Relaxed structures from a DFT study of interstitial Ta in HfO2 (Pca21)

They can include metastable forms and reference structures, such as a clean host or a free molecule. Learned potentials proposed many of the starting structures, and made any amorphous part.

A periodic cell (Hf64O128Ta, atomic moments summing to 0.8 μB), relaxed in r2SCAN:
193
Lattice="0 10.0601 10.1175 0 10.0601 -10.1175 -10.4923 10.0601 0" pbc="T T T"
O -6.437 15.268 -8.857
O -1.15 10.225 -8.837
O -3.822 14.894 -8.84
O -1.922 12.921 -8.297
O -7.097 17.872 -8.27
Hf -2.782 11.242 -7.568
Hf -5.403 13.909 -7.586
Hf -8.033 16.232 -7.565
Hf -0.172 8.865 -7.549
O -1.43 10.24 -6.302
O -4.028 14.904 -6.317
O -6.651 15.27 -6.323
O -9.33 19.947 -6.272
O -0.705 7.868 -5.785
O -3.322 12.234 -5.773
O -5.938 12.912 -5.803
O -0.718 12.929 -5.756
O -8.572 17.267 -5.782
O -3.327 17.279 -5.788
O -5.941 17.93 -5.738
O -8.628 22.335 -5.622
Hf -5.071 11.238 -5.057
Hf -7.683 13.903 -5.06
Hf -2.456 8.876 -5.045
Hf -2.451 13.919 -5.045
Hf -5.058 16.247 -5.038
Hf -10.312 16.25 -5.033
Hf -7.688 18.922 -5.015
Hf -10.367 21.317 -4.993
O -1.153 5.188 -3.767
O -3.825 9.868 -3.793
O -6.436 10.228 -3.823
O -1.217 10.234 -3.776
O -9.036 14.907 -3.777
O -3.822 14.902 -3.783
O -6.437 15.275 -3.798
O -1.205 15.279 -3.782
O -9.069 19.941 -3.778
O -3.82 19.932 -3.778
O -6.44 20.317 -3.783
O -9.071 24.958 -3.783
O -1.888 7.872 -3.252
O -4.516 12.232 -3.254
O -7.105 12.891 -3.33
O -1.894 12.906 -3.26
O -9.757 17.295 -3.271
O -4.526 17.267 -3.238
O -1.906 17.947 -3.24
O -7.143 17.966 -3.231
O -9.806 22.272 -3.176
O -7.152 22.987 -3.237
Hf -8.083 11.251 -2.623
Hf -0.108 3.812 -2.475
Hf -2.764 6.2 -2.514
Hf -5.415 8.876 -2.529
Hf -0.146 8.902 -2.522
Hf -2.778 11.229 -2.538
Hf -5.426 13.9 -2.524
Hf -0.165 13.918 -2.509
Hf -8.037 16.296 -2.527
Hf -2.788 16.268 -2.523
Hf -5.391 18.963 -2.515
Hf -8.024 21.3 -2.517
O -3.982 9.832 -1.258
O -6.704 10.152 -1.304
O -1.387 10.269 -1.258
O -4.035 14.899 -1.256
O -9.323 15.052 -1.269
O -6.619 15.325 -1.296
O -1.402 15.293 -1.259
O -9.261 19.938 -1.263
O -4.023 19.933 -1.253
O -6.639 20.32 -1.265
O -9.276 24.953 -1.259
O -1.414 5.223 -1.247
O -8.755 12.58 -1.108
O -5.918 7.809 -0.761
O -3.27 12.286 -0.776
O -8.593 27.299 -0.767
O -0.739 2.875 -0.69
O -3.29 7.186 -0.706
O -0.677 7.91 -0.732
O -6.023 12.861 -0.739
O -0.678 12.946 -0.697
O -8.549 17.295 -0.701
O -3.304 17.266 -0.714
O -5.921 17.969 -0.704
O -0.688 17.952 -0.712
O -8.545 22.291 -0.707
O -3.325 22.298 -0.719
O -5.934 22.98 -0.713
Hf -2.452 3.861 0.007
Hf -5.04 6.169 0.006
Hf -2.409 8.878 0.007
Hf -2.427 13.943 0.004
Hf -7.743 14.115 -0.01
Hf -10.343 16.308 0.029
Hf -5.044 16.289 0.001
Hf -7.674 18.965 0.008
Hf -2.426 18.95 0.012
Hf -10.296 21.305 0
Hf -5.052 21.299 0.008
Hf -7.683 23.976 0.005
Hf -10.315 26.321 -0.003
Hf -7.621 8.713 0.063
Hf -4.854 11.222 0.077
Hf -10.316 11.279 0.054
Ta -7.477 11.466 0.189
O -6.233 10.09 1.246
O -1.215 5.228 1.278
O -3.678 9.882 1.321
O -8.874 9.979 1.257
O -1.141 10.251 1.275
O -9.106 14.93 1.292
O -3.824 14.907 1.27
O -6.449 15.322 1.263
O -1.194 15.298 1.278
O -9.044 19.947 1.256
O -3.792 19.942 1.272
O -6.42 20.313 1.264
O -9.07 24.973 1.267
O -4.494 7.201 1.793
O -1.868 7.865 1.8
O -4.475 12.258 1.838
O -7.159 12.899 1.793
O -1.895 12.926 1.791
O -9.759 17.284 1.822
O -4.514 17.272 1.811
O -1.896 17.942 1.829
O -7.15 17.965 1.829
O -9.765 22.305 1.806
O -4.527 22.29 1.816
O -7.146 22.982 1.803
O -9.73 27.379 1.771
O -9.826 12.254 1.891
Hf -2.776 6.202 2.535
Hf -0.147 8.891 2.534
Hf -5.412 13.935 2.53
Hf -0.161 13.912 2.53
Hf -2.785 16.26 2.545
Hf -5.397 18.953 2.532
Hf -8.015 21.298 2.521
Hf -0.185 3.88 2.56
Hf -5.345 8.84 2.592
Hf -2.726 11.259 2.583
Hf -8.035 16.295 2.557
Hf -8.099 11.256 2.778
O -1.413 5.228 3.813
O -4.018 9.889 3.824
O -6.651 10.209 3.821
O -1.396 10.225 3.803
O -9.275 14.909 3.812
O -4.035 14.894 3.8
O -6.643 15.278 3.785
O -1.408 15.274 3.813
O -9.254 19.922 3.773
O -4.035 19.931 3.802
O -6.645 20.307 3.783
O -9.288 24.962 3.805
O -0.693 7.885 4.348
O -5.975 12.889 4.308
O -0.725 12.886 4.287
O -3.317 17.258 4.34
O -5.936 17.938 4.327
O -8.564 22.293 4.304
O -3.314 12.238 4.379
O -8.563 17.257 4.354
Hf -10.315 21.277 5.016
Hf -2.434 8.879 5.086
Hf -5.059 11.239 5.08
Hf -2.42 13.914 5.095
Hf -7.675 13.956 5.085
Hf -10.318 16.272 5.083
Hf -5.052 16.27 5.07
Hf -7.672 18.944 5.051
O -1.197 10.252 6.324
O -3.804 14.91 6.33
O -6.431 15.271 6.317
O -9.09 19.896 6.294
O -9.8 22.311 6.717
O -7.14 17.92 6.838
O -4.529 12.237 6.873
O -1.892 12.919 6.896
O -9.783 17.26 6.88
O -4.513 17.27 6.864
Hf -0.153 8.906 7.604
Hf -2.776 11.235 7.602
Hf -5.407 13.911 7.602
Hf -8.032 16.257 7.581
O -6.656 15.263 8.844
O -9.316 20.026 8.841
O -1.424 10.246 8.86
O -4.025 14.893 8.855

A periodic cell (Hf64O128Ta, charge +2, atomic moments summing to 0.8 μB), relaxed in r2SCAN:
193
Lattice="0 10.0601 10.1175 0 10.0601 -10.1175 -10.4923 10.0601 0" pbc="T T T"
O -6.446 15.28 -8.856
O -1.193 10.215 -8.817
O -3.825 14.906 -8.843
O -1.879 12.873 -8.356
O -7.106 17.895 -8.265
Hf -2.806 11.242 -7.558
Hf -5.414 13.916 -7.586
Hf -8.042 16.232 -7.569
Hf -0.184 8.86 -7.537
O -1.448 10.233 -6.297
O -4.031 14.906 -6.319
O -6.657 15.278 -6.326
O -9.342 19.967 -6.266
O -6.662 20.245 -6.277
O -0.717 7.872 -5.784
O -3.343 12.239 -5.773
O -5.952 12.917 -5.8
O -0.735 12.902 -5.818
O -8.584 17.271 -5.789
O -3.324 17.272 -5.777
O -5.942 17.931 -5.745
O -8.66 22.353 -5.664
Hf -5.086 11.242 -5.056
Hf -7.695 13.918 -5.075
Hf -2.455 13.921 -5.058
Hf -2.475 8.87 -5.044
Hf -10.322 16.253 -5.045
Hf -5.064 16.253 -5.045
Hf -7.697 18.902 -4.993
Hf -10.394 21.315 -4.984
O -1.177 5.203 -3.781
O -3.848 9.871 -3.796
O -6.476 10.243 -3.801
O -1.234 10.234 -3.775
O -9.055 14.912 -3.787
O -3.84 14.887 -3.783
O -6.444 15.279 -3.798
O -1.222 15.279 -3.791
O -9.078 19.947 -3.776
O -3.823 19.939 -3.78
O -6.445 20.314 -3.776
O -9.086 24.967 -3.786
O -7.123 12.915 -3.323
O -1.899 12.898 -3.281
O -9.763 17.298 -3.277
O -7.157 22.986 -3.256
O -1.902 7.879 -3.25
O -4.538 12.229 -3.239
O -4.521 17.269 -3.241
O -7.145 17.96 -3.228
O -1.893 17.956 -3.222
O -9.809 22.287 -3.196
Hf -8.102 11.267 -2.719
Hf -0.135 3.846 -2.511
Hf -2.779 6.208 -2.519
Hf -5.417 8.873 -2.535
Hf -0.155 8.904 -2.52
Hf -2.782 11.226 -2.55
Hf -5.421 13.915 -2.542
Hf -0.174 13.923 -2.508
Hf -8.054 16.297 -2.532
Hf -2.799 16.263 -2.53
Hf -5.397 18.961 -2.508
Hf -8.033 21.304 -2.512
O -1.423 5.233 -1.26
O -3.99 9.835 -1.27
O -6.658 10.279 -1.252
O -1.4 10.272 -1.259
O -4.052 14.886 -1.254
O -9.326 15.041 -1.27
O -6.632 15.306 -1.295
O -1.413 15.301 -1.26
O -9.272 19.943 -1.259
O -4.03 19.934 -1.252
O -6.648 20.32 -1.259
O -9.285 24.969 -1.262
O -9.223 10.093 -1.201
O -8.765 12.584 -1.088
O -0.772 2.877 -0.754
O -3.309 12.273 -0.764
O -8.607 27.328 -0.771
O -3.308 7.194 -0.71
O -5.925 7.856 -0.741
O -0.687 7.914 -0.73
O -6.1 12.806 -0.685
O -0.702 12.943 -0.707
O -8.557 17.292 -0.706
O -3.309 17.252 -0.714
O -5.931 17.962 -0.705
O -0.679 17.985 -0.698
O -8.564 22.303 -0.713
O -3.339 22.306 -0.732
O -5.949 22.985 -0.72
Hf -0.009 1.22 0.038
Hf -2.473 3.879 -0.006
Hf -5.05 6.183 0.009
Hf -2.415 8.877 0.004
Hf -4.865 11.211 0.023
Hf -2.434 13.947 0.009
Hf -7.742 14.131 -0.022
Hf -10.345 16.316 0.027
Hf -5.052 16.289 0.01
Hf -2.461 18.93 0.021
Hf -7.685 18.968 0.01
Hf -10.308 21.307 0.006
Hf -5.066 21.304 0.008
Hf -7.692 23.981 0.005
Hf -10.324 26.327 0
Hf -7.626 8.715 0.087
Ta -7.68 11.423 0.163
O -1.211 5.212 1.269
O -3.737 9.892 1.285
O -8.921 9.99 1.304
O -6.312 10.177 1.255
O -1.171 10.255 1.277
O -3.828 14.91 1.27
O -9.085 14.951 1.284
O -6.453 15.283 1.263
O -1.203 15.296 1.269
O -9.059 19.947 1.262
O -3.812 19.942 1.275
O -6.435 20.318 1.271
O -9.081 24.982 1.261
O -9.729 12.306 1.718
O -7.179 12.819 1.731
O -4.509 7.212 1.805
O -1.884 7.87 1.795
O -4.491 12.258 1.796
O -1.907 12.926 1.79
O -9.774 17.285 1.827
O -4.526 17.273 1.808
O -1.906 17.935 1.825
O -7.156 17.958 1.822
O -9.774 22.305 1.813
O -4.527 22.304 1.81
O -7.157 22.988 1.807
O -9.733 27.386 1.77
Hf -0.175 3.873 2.529
Hf -2.781 6.209 2.539
Hf -0.16 8.895 2.533
Hf -5.408 13.915 2.526
Hf -0.173 13.913 2.524
Hf -2.794 16.258 2.542
Hf -5.413 18.956 2.532
Hf -8.027 21.301 2.527
Hf -5.365 8.852 2.587
Hf -2.752 11.258 2.567
Hf -8.041 16.302 2.563
Hf -8.063 11.249 2.846
O -1.412 5.218 3.797
O -4.035 9.889 3.812
O -1.418 10.232 3.805
O -9.286 14.903 3.802
O -4.055 14.883 3.791
O -6.654 15.264 3.784
O -1.418 15.275 3.805
O -9.273 19.922 3.785
O -4.053 19.934 3.804
O -6.659 20.304 3.794
O -9.29 24.961 3.796
O -0.705 7.887 4.346
O -6.027 12.846 4.26
O -0.739 12.893 4.285
O -3.335 17.252 4.338
O -5.957 17.935 4.333
O -8.57 22.283 4.33
O -3.343 12.247 4.353
O -8.575 17.249 4.36
Hf -7.687 18.933 5.047
Hf -10.348 21.282 5.006
Hf -2.441 8.879 5.087
Hf -5.064 11.236 5.087
Hf -2.442 13.917 5.08
Hf -7.69 13.971 5.091
Hf -10.334 16.268 5.073
Hf -5.066 16.263 5.061
O -1.202 10.251 6.336
O -3.821 14.918 6.325
O -6.45 15.279 6.315
O -9.11 19.894 6.31
O -9.799 22.323 6.715
O -4.532 12.25 6.859
O -1.901 12.92 6.866
O -9.795 17.27 6.877
O -4.532 17.279 6.86
O -7.155 17.945 6.863
Hf -0.168 8.892 7.615
Hf -2.794 11.249 7.594
Hf -5.421 13.919 7.603
Hf -8.047 16.265 7.583
O -6.662 15.283 8.847
O -1.435 10.247 8.87
O -4.038 14.902 8.854

A periodic cell (Hf64O128Ta, charge +4, atomic moments summing to 0.9 μB), relaxed in r2SCAN:
193
Lattice="0 10.0601 10.1175 0 10.0601 -10.1175 -10.4923 10.0601 0" pbc="T T T"
O -1.05 10.152 -8.798
O -3.802 14.889 -8.847
O -6.423 15.279 -8.839
O -1.871 12.849 -8.37
O -7.02 17.845 -8.167
Hf -5.396 13.895 -7.576
Hf -0.228 8.781 -7.459
Hf -2.786 11.244 -7.535
Hf -8.011 16.18 -7.525
O -9.336 20.022 -6.389
O -1.464 10.193 -6.271
O -4.028 14.903 -6.315
O -6.655 15.261 -6.297
O -0.746 7.831 -5.751
O -3.348 12.224 -5.773
O -5.952 12.904 -5.774
O -0.757 12.882 -5.812
O -8.637 17.296 -5.84
O -3.352 17.295 -5.828
O -5.934 17.928 -5.723
O -8.698 22.359 -5.514
Hf -5.085 11.221 -5.05
Hf -2.516 8.853 -5.012
Hf -7.681 13.876 -5.03
Hf -2.457 13.91 -5.046
Hf -10.316 16.223 -5.023
Hf -5.06 16.239 -5.03
Hf -7.687 18.907 -5.05
Hf -10.445 21.293 -4.97
O -1.193 5.204 -3.784
O -3.874 9.845 -3.768
O -6.488 10.241 -3.785
O -1.261 10.211 -3.762
O -9.063 14.908 -3.79
O -3.836 14.88 -3.779
O -6.44 15.256 -3.79
O -1.222 15.26 -3.789
O -9.109 19.912 -3.84
O -3.847 19.928 -3.776
O -6.473 20.31 -3.83
O -9.09 24.946 -3.779
O -4.522 12.219 -3.25
O -1.881 12.873 -3.297
O -9.767 17.266 -3.262
O -7.152 17.956 -3.27
O -7.146 22.979 -3.256
O -1.907 7.869 -3.233
O -7.143 12.896 -3.245
O -4.524 17.256 -3.245
O -1.924 17.94 -3.245
O -9.836 22.233 -3.157
Hf -8.156 11.194 -2.736
Hf -2.769 11.209 -2.563
Hf -8.03 16.305 -2.558
Hf -0.174 3.862 -2.53
Hf -2.784 6.206 -2.507
Hf -5.445 8.853 -2.502
Hf -0.151 8.888 -2.526
Hf -5.381 13.899 -2.547
Hf -0.159 13.898 -2.506
Hf -2.796 16.26 -2.529
Hf -5.396 18.964 -2.529
Hf -8.039 21.283 -2.541
O -1.399 5.22 -1.262
O -6.921 10.14 -1.308
O -4.029 14.899 -1.251
O -9.281 14.954 -1.275
O -6.605 15.322 -1.302
O -1.379 15.315 -1.27
O -9.252 19.913 -1.286
O -6.644 20.309 -1.289
O -9.265 24.958 -1.263
O -4.004 9.848 -1.226
O -1.39 10.255 -1.243
O -4.043 19.927 -1.246
O -1.493 20.326 -1.197
O -3.182 12.343 -0.833
O -8.559 12.411 -0.819
O -8.606 27.313 -0.838
O -0.675 2.867 -0.74
O -3.31 7.203 -0.722
O -5.984 7.841 -0.708
O -0.657 7.886 -0.736
O -5.945 12.816 -0.693
O -0.646 12.963 -0.688
O -8.535 17.24 -0.71
O -3.299 17.255 -0.713
O -5.921 17.948 -0.732
O -0.698 17.954 -0.733
O -8.528 22.286 -0.731
O -3.33 22.318 -0.743
O -5.933 22.983 -0.701
Hf -7.738 14.222 -0.066
Hf -2.442 3.854 -0.002
Hf -5.029 6.164 0.009
Hf -2.354 8.835 0.027
Hf -10.409 11.267 0.048
Hf -2.372 14.001 0.002
Hf -10.327 16.291 0.023
Hf -5.019 16.306 0.005
Hf -2.433 18.931 0.025
Hf -7.662 18.951 -0.01
Hf -10.271 21.298 -0.005
Hf -5.047 21.298 0.009
Hf -7.683 23.965 0.009
Hf -10.307 26.327 -0.04
Ta -7.17 11.394 0.148
Hf -4.516 11.261 0.17
Hf -7.685 8.512 0.255
O -6.046 10.015 1.116
O -8.579 10.255 1.072
O -8.995 19.942 1.248
O -1.186 5.193 1.267
O -1.051 10.239 1.305
O -9.047 14.934 1.279
O -3.796 14.906 1.282
O -6.434 15.223 1.251
O -1.156 15.326 1.28
O -3.751 19.946 1.291
O -6.4 20.296 1.257
O -9.069 25.031 1.272
O -3.512 9.939 1.382
O -7.14 12.732 1.62
O -9.546 27.606 1.583
O -4.45 7.224 1.758
O -1.826 7.827 1.778
O -1.865 12.935 1.753
O -9.739 17.262 1.804
O -4.501 17.264 1.807
O -7.121 17.928 1.801
O -1.873 17.892 1.832
O -9.725 22.323 1.792
O -4.514 22.287 1.823
O -7.141 22.989 1.818
O -9.747 12.269 1.894
O -4.405 12.287 1.908
Hf -2.762 6.188 2.534
Hf -0.117 8.864 2.539
Hf -0.149 13.904 2.514
Hf -5.39 18.95 2.527
Hf -8.008 21.291 2.523
Hf -0.189 3.863 2.558
Hf -5.26 8.821 2.632
Hf -5.361 13.957 2.55
Hf -2.781 16.244 2.559
Hf -8.026 16.305 2.571
Hf -2.617 11.324 2.694
Hf -8.092 11.432 2.981
O -6.677 10.167 3.729
O -1.414 5.202 3.804
O -4.01 9.915 3.848
O -1.381 10.181 3.843
O -9.265 14.88 3.805
O -4.051 14.874 3.814
O -1.404 15.247 3.811
O -6.622 15.26 3.788
O -9.257 19.926 3.763
O -4.051 19.914 3.82
O -6.644 20.297 3.79
O -9.283 24.947 3.805
O -6.16 12.765 4.136
O -0.791 12.813 4.22
O -0.708 7.856 4.345
O -8.572 17.24 4.344
O -3.336 17.231 4.348
O -5.948 17.925 4.314
O -3.369 12.27 4.413
O -8.579 22.269 4.357
Hf -7.673 18.92 5.029
Hf -10.34 21.258 5.017
Hf -2.447 8.854 5.103
Hf -5.076 11.233 5.08
Hf -2.446 13.928 5.109
Hf -7.679 14.002 5.127
Hf -10.339 16.257 5.081
Hf -5.066 16.279 5.083
O -3.826 14.92 6.335
O -6.444 15.265 6.32
O -9.12 19.87 6.25
O -1.215 10.262 6.358
O -4.55 12.242 6.85
O -7.135 17.919 6.825
O -9.796 22.33 6.767
O -1.902 12.922 6.878
O -9.79 17.256 6.864
O -4.539 17.28 6.879
Hf -0.187 8.883 7.609
Hf -2.799 11.228 7.601
Hf -5.41 13.902 7.63
Hf -8.037 16.25 7.561
O -9.465 20.162 8.761
O -4.018 14.899 8.86
O -6.655 15.274 8.853

A periodic cell (Hf32O64Ta, charge +3, atomic moments summing to 1.7 μB), relaxed in r2SCAN:
97
Lattice="10.4923 0 0 5.2462 -10.0601 0 5.2462 0 -10.1175" pbc="T T T"
Hf 16.193 -8.964 -10.116
Hf 10.536 -8.816 -10.058
Hf 10.646 -3.828 -10.103
Hf 13.359 -1.224 -10.103
Ta 13.433 -8.851 -10.004
Hf 7.927 -1.554 -9.783
O 9.511 -0.014 -8.933
O 12.18 -10.038 -8.781
O 19.894 -9.943 -8.802
O 11.889 -5.202 -8.836
O 17.113 -5.187 -8.836
O 14.528 -4.882 -8.844
O 9.258 -4.847 -8.848
O 12.087 -0.163 -8.817
O 13.751 -7.377 -8.523
O 6.192 -2.626 -8.539
O 8.587 -7.242 -8.373
O 11.196 -7.853 -8.268
O 16.485 -7.885 -8.335
O 11.261 -2.842 -8.33
O 13.923 -2.264 -8.316
O 8.684 -2.31 -8.12
Hf 10.29 -6.208 -7.572
Hf 15.561 -6.245 -7.614
Hf 18.236 -8.861 -7.513
Hf 7.683 -3.96 -7.512
Hf 12.935 -3.867 -7.546
Hf 5.068 -1.217 -7.506
Hf 10.395 -1.232 -7.519
Hf 12.92 -8.756 -7.187
O 14.283 -9.983 -6.321
O 9.033 -9.937 -6.289
O 6.392 -5.27 -6.323
O 11.68 -5.25 -6.308
O 9.045 -4.882 -6.295
O 14.32 -4.9 -6.317
O 11.683 -0.195 -6.292
O 6.399 -0.147 -6.278
O 14.784 -7.402 -6.023
O 17.56 -7.883 -5.778
O 9.688 -7.276 -5.833
O 7.099 -2.884 -5.797
O 12.38 -2.894 -5.787
O 4.505 -2.238 -5.807
O 9.783 -2.207 -5.701
O 12.26 -7.839 -5.574
Hf 15.842 -8.924 -5.088
Hf 10.55 -8.912 -4.973
Hf 8.012 -6.231 -5.032
Hf 13.266 -6.162 -5
Hf 5.388 -3.892 -5.021
Hf 10.631 -3.892 -5.018
Hf 8.012 -1.243 -5.018
Hf 13.25 -1.24 -5.04
O 9.196 -9.939 -3.794
O 14.492 -9.893 -3.797
O 11.872 -5.261 -3.768
O 6.643 -5.227 -3.789
O 9.257 -4.879 -3.779
O 14.521 -4.888 -3.788
O 11.832 -0.255 -3.786
O 6.609 -0.222 -3.786
O 5.928 -7.884 -3.365
O 8.591 -7.25 -3.308
O 13.848 -7.237 -3.285
O 3.345 -2.235 -3.276
O 11.152 -7.952 -3.168
O 5.952 -2.852 -3.247
O 11.192 -2.881 -3.247
O 8.594 -2.167 -3.22
Hf 7.634 -8.91 -2.702
Hf 12.958 -8.928 -2.572
Hf 12.932 -3.89 -2.551
Hf 10.299 -6.256 -2.51
Hf 5.078 -6.23 -2.502
Hf 7.668 -3.838 -2.547
Hf 5.042 -1.195 -2.486
Hf 10.317 -1.192 -2.524
O 9.234 -9.73 -1.353
O 6.425 -5.128 -1.28
O 3.811 -4.845 -1.272
O 9.102 -4.794 -1.286
O 6.569 -0.296 -1.26
O 14.379 -9.858 -1.25
O 11.663 -5.29 -1.24
O 6.617 -10.052 -1.143
O 6.994 -7.596 -0.912
O 12.455 -7.876 -0.786
O 12.368 -2.945 -0.811
O 9.643 -7.288 -0.67
O 4.494 -7.17 -0.726
O 7.185 -2.88 -0.692
O 4.448 -2.177 -0.681
O 9.842 -2.16 -0.739
Hf 13.27 -6.172 -0.007
Hf 7.989 -5.964 -0.048
Hf 10.662 -3.884 -0.032

A periodic cell (Hf32O64Ta, charge +3, atomic moments summing to 1.7 μB), relaxed in r2SCAN:
97
Lattice="10.4923 0 0 5.2462 -10.0601 0 5.2462 0 -10.1175" pbc="T T T"
Hf 13.39 -6.272 -10.09
Hf 8.043 -1.222 -10.096
Hf 13.275 -1.196 -10.084
Hf 18.075 -6.326 -9.987
Hf 15.862 -3.807 -10.031
Hf 10.706 -3.613 -9.969
Ta 10.338 -6.294 -9.765
O 14.546 -9.873 -8.839
O 19.792 -9.923 -8.845
O 11.939 -5.221 -8.781
O 14.539 -4.877 -8.801
O 9.342 -4.767 -8.777
O 6.68 -0.199 -8.841
O 11.918 -0.126 -8.843
O 17.114 -5.13 -8.719
O 11.206 -7.794 -8.523
O 16.625 -7.685 -8.544
O 8.758 -7.215 -8.428
O 13.907 -7.257 -8.319
O 5.999 -2.816 -8.262
O 11.295 -2.741 -8.278
O 8.643 -2.194 -8.317
O 13.873 -2.212 -8.306
Hf 12.952 -8.888 -7.623
Hf 18.214 -8.863 -7.593
Hf 15.579 -6.198 -7.516
Hf 7.756 -3.848 -7.517
Hf 12.975 -3.833 -7.525
Hf 5.077 -1.198 -7.528
Hf 10.319 -1.117 -7.54
Hf 10.493 -6.404 -7.054
O 9.057 -9.872 -6.317
O 14.284 -9.84 -6.325
O 14.322 -4.824 -6.274
O 6.476 -0.145 -6.319
O 11.691 -0.136 -6.33
O 6.428 -5.193 -6.231
O 11.72 -5.09 -6.196
O 9.08 -4.956 -6.248
O 12.124 -7.649 -6.052
O 17.555 -7.807 -5.92
O 14.938 -7.232 -5.804
O 7.167 -2.857 -5.752
O 12.391 -2.808 -5.76
O 9.775 -2.167 -5.783
O 4.55 -2.145 -5.733
O 9.609 -7.343 -5.578
Hf 15.892 -8.885 -5.055
Hf 8.035 -1.178 -5.057
Hf 10.64 -8.989 -4.986
Hf 7.932 -6.212 -4.972
Hf 13.265 -6.169 -5.033
Hf 5.405 -3.823 -5.005
Hf 10.64 -3.795 -4.951
Hf 13.259 -1.174 -5.023
O 9.255 -9.895 -3.77
O 14.523 -9.911 -3.806
O 9.256 -4.853 -3.753
O 6.652 -0.219 -3.796
O 11.879 -0.195 -3.796
O 6.616 -5.217 -3.694
O 11.901 -5.248 -3.705
O 14.492 -4.843 -3.749
O 6.003 -7.871 -3.353
O 13.823 -7.291 -3.387
O 11.215 -7.908 -3.3
O 8.597 -2.237 -3.286
O 8.538 -7.208 -3.18
O 5.96 -2.865 -3.217
O 11.226 -2.897 -3.187
O 3.306 -2.224 -3.233
Hf 5.02 -6.26 -2.639
Hf 10.3 -1.221 -2.557
Hf 7.694 -8.899 -2.507
Hf 12.956 -8.931 -2.547
Hf 10.294 -6.231 -2.534
Hf 7.706 -3.854 -2.499
Hf 5.042 -1.204 -2.538
Hf 12.943 -3.904 -2.421
O 14.299 -10 -1.287
O 1.245 -0.321 -1.293
O 6.438 -0.272 -1.261
O 9.071 -9.901 -1.249
O 11.563 -5.213 -1.18
O 9.003 -4.874 -1.227
O 6.306 -5.356 -1.116
O 3.73 -5.204 -1.145
O 4.521 -7.59 -1.006
O 12.346 -7.963 -0.845
O 4.473 -2.21 -0.787
O 7.13 -7.946 -0.705
O 9.784 -7.255 -0.749
O 7.175 -2.884 -0.706
O 9.779 -2.19 -0.718
O 1.933 -2.926 -0.646
Hf 5.429 -9.179 -0.058
Hf 10.646 -8.96 -0.042

A periodic cell (Hf32O64Ta, charge +5), relaxed in r2SCAN:
97
Lattice="10.4923 0 0 5.2462 -10.0601 0 5.2462 0 -10.1175" pbc="T T T"
Hf 13.363 -6.144 -10.071
Hf 10.716 -3.874 -10.085
Hf 15.959 -3.932 -10.064
Hf 13.257 -1.237 -10.079
Hf 15.858 -8.871 -10
Hf 8.106 -1.306 -9.972
Hf 10.705 -8.686 -9.696
O 19.856 -9.995 -8.904
O 17.252 -5.277 -8.875
O 9.323 -4.922 -8.874
O 11.974 -0.188 -8.854
O 6.747 -0.13 -8.885
O 14.619 -9.988 -8.789
O 11.981 -5.25 -8.844
O 14.626 -4.884 -8.836
O 8.927 -7.447 -8.652
O 14.037 -7.32 -8.437
O 6.126 -2.845 -8.41
O 16.605 -7.885 -8.311
O 11.293 -2.901 -8.344
O 8.707 -2.282 -8.312
O 13.889 -2.216 -8.278
O 11.411 -7.841 -8.068
Hf 18.323 -8.935 -7.66
Hf 15.648 -6.231 -7.561
Hf 7.772 -3.913 -7.566
Hf 13.032 -3.883 -7.56
Hf 10.433 -1.271 -7.552
Hf 5.17 -1.231 -7.617
Hf 13.106 -8.925 -7.517
Hf 10.391 -6.159 -7.546
O 9.195 -9.899 -6.382
O 9.149 -4.877 -6.351
O 6.575 -0.24 -6.36
O 14.483 -9.945 -6.311
O 11.791 -5.276 -6.32
O 6.521 -5.221 -6.34
O 14.394 -4.894 -6.327
O 11.88 -0.261 -6.347
O 7.216 -7.888 -5.91
O 9.764 -7.241 -5.875
O 15.051 -7.252 -5.829
O 7.201 -2.861 -5.783
O 12.441 -2.882 -5.818
O 4.572 -2.184 -5.817
O 9.802 -2.23 -5.801
O 12.478 -7.962 -5.717
Hf 16.048 -8.93 -5.321
Hf 10.651 -8.94 -5.161
Hf 13.323 -6.267 -5.074
Hf 8.078 -6.208 -5.087
Hf 10.715 -3.897 -5.131
Hf 5.485 -3.849 -5.087
Hf 13.398 -1.228 -5.124
Hf 8.103 -1.197 -5.021
O 14.128 -9.507 -3.913
O 9.122 -9.829 -3.783
O 11.974 -5.33 -3.795
O 6.701 -5.162 -3.828
O 9.314 -4.789 -3.84
O 14.538 -4.825 -3.835
O 6.453 -0.31 -3.816
O 11.219 -0.163 -3.718
O 11.092 -7.838 -3.405
O 11.292 -3.042 -3.365
O 6.127 -7.728 -3.343
O 8.606 -7.081 -3.32
O 3.293 -2.201 -3.341
O 5.962 -2.885 -3.236
O 8.738 -2.121 -3.208
O 13.967 -7.271 -3.093
Hf 12.469 -8.933 -2.552
Hf 10.337 -6.109 -2.596
Hf 5.177 -5.949 -2.578
Hf 13.004 -3.936 -2.595
Ta 15.283 -8.87 -2.52
Hf 7.741 -3.798 -2.55
Hf 4.957 -1.236 -2.535
Hf 10.588 -1.631 -2.262
Hf 8.001 -8.6 -2.212
O 14.084 -9.982 -1.423
O 6.121 -9.837 -1.344
O 6.522 -5.193 -1.263
O 11.758 -5.171 -1.267
O 3.879 -4.919 -1.274
O 9.156 -4.849 -1.27
O 8.933 -10.032 -1.174
O 6.235 -0.145 -1.245
O 4.66 -7.445 -1.018
O 9.616 -7.442 -1.028
O 12.199 -2.583 -1.026
O 12.287 -7.84 -0.766
O 7.149 -2.841 -0.765
O 4.459 -2.321 -0.764
O 9.735 -2.254 -0.569
O 7.16 -7.788 -0.539
Hf 13.312 -6.246 -0.051
